Cubic SrCaGa4 from first principles

The starting structure is a calculated one from the Alexandria database (agm001171685).

How was it computed?
We optimised the atoms and lattice with plane-wave r2SCAN in our DFT code, keeping the symmetry. For comparison we relaxed it with PBEsol (our DFT code), the machine-learned potential PET-OMAD-S and the hybrid HISS (our DFT code).

Computing times, on virtual CPUs of a shared AMD EPYC server
Method | k-points | One run
r2SCAN (our DFT code) | 8×8×8 | 38 s on 1 CPU
r2SCAN (GPAW) | 8×8×8 | not given
PBEsol (our DFT code) | 8×8×8 | 21 s on 1 CPU
v2-sregTM (VASP) | 8×8×8 | not given
r2SCAN+rVV10 (our DFT code) | 8×8×8 | 36 s on 1 CPU
HISS (our DFT code) | 8×8×8 | 68 s on 8 CPUs
HSE06 (our DFT code) | 8×8×8 | 64 s on 8 CPUs
PET-OMAD-S | n/a | under 1 s on 1 CPU
One run is the wall time to compute the 6-atom cell from scratch, at fixed geometry with those k-points, plus any analysis of its bands, orbitals and charges, which differs between methods.

HISS tends to make a metal's bands too wide and its moments too large, so a GGA is often nearer to measurement. HISS is a doubly range-separated hybrid on PBE, with exact exchange only at middle range. The density of states is a broadened average over interpolated bands, and can be 20% or more from the value at the Fermi level itself.

Where are the atoms?
The crystal is cubic (F-43m). Its primitive cell in POSCAR format:
SrCaGa4
1.0
0 4.0124 4.0124
4.0124 0 4.0124
4.0124 4.0124 0
Ca Ga Sr
1 4 1
Direct
0.75 0.75 0.75
0.3753 0.8741 0.3753
0.3753 0.3753 0.8741
0.3753 0.3753 0.3753
0.8741 0.3753 0.3753
0 0 0

What does the calculation predict?
Formation energy (eV/atom): r2SCAN gives −0.453, PBEsol gives −0.455, PET-OMAD-S gives −0.464
Bulk modulus (GPa): PBEsol gives 51, PET-OMAD-S gives 50, HISS gives 49
Density of states within 0.4 eV of E_F (states/eV per atom): r2SCAN gives 0.43, PBEsol gives 0.46, HISS gives 0.37

What is known of its stability?
At 0 K, PBEsol finds no imaginary vibration at the zone centre.